Relaxed structures: Ag2O

The amount of F in Ag2O was varied, by putting it in place of one O atom in cells of 24 and 12 atoms. In each cell the atoms and the lattice relaxed.

F substituting for O in Ag2O (Pn-3m), 12.5% F, relaxed in PBE:
{"group": "I-43m", "cell": {"a": 9.731}, "sites": [["Ag", "8c", 0.1342, 0.1342, 0.1342], ["Ag", "24g", 0.1156, 0.1156, 0.6377], ["F", "2a", 0, 0, 0], ["O", "6b", 0, 0, 0.5], ["O", "8c", 0.2386, 0.2386, 0.7614]]}

F substituting for O in Ag2O (Pn-3m), 25% F, relaxed in PBE:
12
Lattice="4.2939 0.7483 5.2498 0.3553 5.6428 5.6428 -3.9386 0.393 4.8944" pbc="T T T"
Ag 1.332 1.8 4.089
F -3.231 1.249 5.757
Ag 1.02 4.055 6.078
Ag -0.829 1.878 6.386
Ag 3.411 2.587 7.095
O -1.257 3.36 7.867
O 1.885 3.605 8.113
Ag 1.02 1.571 8.563
Ag 3.407 4.738 9.246
Ag -0.523 4.766 9.274
O 0.321 6.126 10.634
Ag 1.687 5.224 11.951
